Relaxed structures: Sn4S2SeTe

In Sn4S2SeTe, every Sn atom was replaced by Zn or Ge. Each began in the structure of Sn4S2SeTe, and the atoms and the lattice relaxed within its symmetry.

Sn4S2SeTe (Cm), relaxed in LDA (CP2K):
{"group": "Cm", "cell": {"a": 13.986, "b": 4.166, "c": 7.127, "beta": 98.92}, "sites": [["S", "2a", 0.1431, 0.5, 0.8839], ["S", "2a", 0.3784, 0.5, 0.6331], ["Se", "2a", 0.1193, 0, 0.3784], ["Sn", "2a", 0.004, 0, 0.9725], ["Sn", "2a", 0.2349, 0.5, 0.2449], ["Sn", "2a", 0.2456, 0, 0.7383], ["Sn", "2a", 0.4925, 0, 0.5197], ["Te", "2a", 0.3823, 0, 0.1293]]}

Zn4S2SeTe (Cm), relaxed in LDA (CP2K):
{"group": "Cm", "cell": {"a": 14.569, "b": 3.932, "c": 6.778, "beta": 117.64}, "sites": [["S", "2a", 0.1536, 0, 0.9432], ["S", "2a", 0.4128, 0, 0.8685], ["Se", "2a", 0.3998, 0.5, 0.3571], ["Te", "2a", 0.1573, 0.5, 0.4545], ["Zn", "2a", 0.2128, 0.5, 0.1494], ["Zn", "2a", 0.2335, 0, 0.7164], ["Zn", "2a", 0.4596, 0, 0.245], ["Zn", "2a", 0.4707, 0.5, 0.7659]]}

Ge4S2SeTe (Cm), relaxed in PBEsol (our DFT code):
{"group": "Cm", "cell": {"a": 13.526, "b": 3.914, "c": 6.692, "beta": 98.34}, "sites": [["Ge", "2a", 0.2292, 0.5, 0.2376], ["Ge", "2a", 0.2406, 0, 0.7426], ["Ge", "2a", 0.4887, 0, 0.5201], ["Ge", "2a", 0.4959, 0.5, 0.9698], ["S", "2a", 0.1481, 0.5, 0.8826], ["S", "2a", 0.3871, 0.5, 0.6359], ["Se", "2a", 0.1257, 0, 0.3803], ["Te", "2a", 0.3846, 0, 0.131]]}

Ge4S2SeTe (Cm), relaxed in r2SCAN (our DFT code) (doubtful: it relaxed to a cell whose proportions differ from the given one's by over 8%):
{"group": "Cm", "cell": {"a": 15.172, "b": 3.895, "c": 6.592, "beta": 96.75}, "sites": [["Ge", "2a", 0.2253, 0.5, 0.2436], ["Ge", "2a", 0.2349, 0, 0.7426], ["Ge", "2a", 0.4807, 0, 0.5145], ["Ge", "2a", 0.4849, 0.5, 0.9659], ["S", "2a", 0.1597, 0.5, 0.8901], ["S", "2a", 0.3951, 0.5, 0.6331], ["Se", "2a", 0.133, 0, 0.3805], ["Te", "2a", 0.3864, 0, 0.1296]]}

Ge4S2SeTe (Cm), relaxed in LDA (CP2K):
{"group": "Cm", "cell": {"a": 13.481, "b": 3.887, "c": 6.63, "beta": 98.27}, "sites": [["Ge", "2a", 0.2288, 0.5, 0.2384], ["Ge", "2a", 0.2395, 0, 0.7415], ["Ge", "2a", 0.4883, 0, 0.5196], ["Ge", "2a", 0.4956, 0.5, 0.9694], ["S", "2a", 0.1482, 0.5, 0.8831], ["S", "2a", 0.3881, 0.5, 0.6361], ["Se", "2a", 0.1265, 0, 0.381], ["Te", "2a", 0.3851, 0, 0.1309]]}

Zn4S2SeTe (Cm), held on the lattice of Sn4S2SeTe, relaxed in PBEsol (our DFT code):
{"group": "Cm", "cell": {"a": 14.026, "b": 4.195, "c": 7.176, "beta": 99.08}, "sites": [["S", "2a", 0.1617, 0.5, 0.9617], ["S", "2a", 0.4597, 0.5, 0.5505], ["Se", "2a", 0.2176, 0, 0.4692], ["Te", "2a", 0.4088, 0, 0.0474], ["Zn", "2a", 0.1954, 0.5, 0.2833], ["Zn", "2a", 0.2259, 0, 0.8879], ["Zn", "2a", 0.3909, 0, 0.447], ["Zn", "2a", 0.44, 0.5, 0.853]]}

Zn4S2SeTe (Cm), held on the lattice of Sn4S2SeTe, relaxed in r2SCAN (our DFT code):
{"group": "Cm", "cell": {"a": 15.065, "b": 4.222, "c": 7.163, "beta": 97.63}, "sites": [["S", "2a", 0.1694, 0.5, 0.9745], ["S", "2a", 0.4511, 0.5, 0.5363], ["Se", "2a", 0.2251, 0, 0.4753], ["Te", "2a", 0.4045, 0, 0.0358], ["Zn", "2a", 0.2011, 0.5, 0.2945], ["Zn", "2a", 0.2309, 0, 0.9047], ["Zn", "2a", 0.3868, 0, 0.4395], ["Zn", "2a", 0.4311, 0.5, 0.8393]]}

Zn4S2SeTe (Cm), held on the lattice of Sn4S2SeTe, relaxed in LDA (CP2K):
{"group": "Cm", "cell": {"a": 13.995, "b": 4.166, "c": 7.121, "beta": 98.89}, "sites": [["S", "2a", 0.1613, 0.5, 0.963], ["S", "2a", 0.4605, 0.5, 0.5502], ["Se", "2a", 0.2186, 0, 0.4735], ["Te", "2a", 0.4068, 0, 0.0464], ["Zn", "2a", 0.1947, 0.5, 0.2853], ["Zn", "2a", 0.2246, 0, 0.8814], ["Zn", "2a", 0.3916, 0, 0.4459], ["Zn", "2a", 0.4418, 0.5, 0.8543]]}
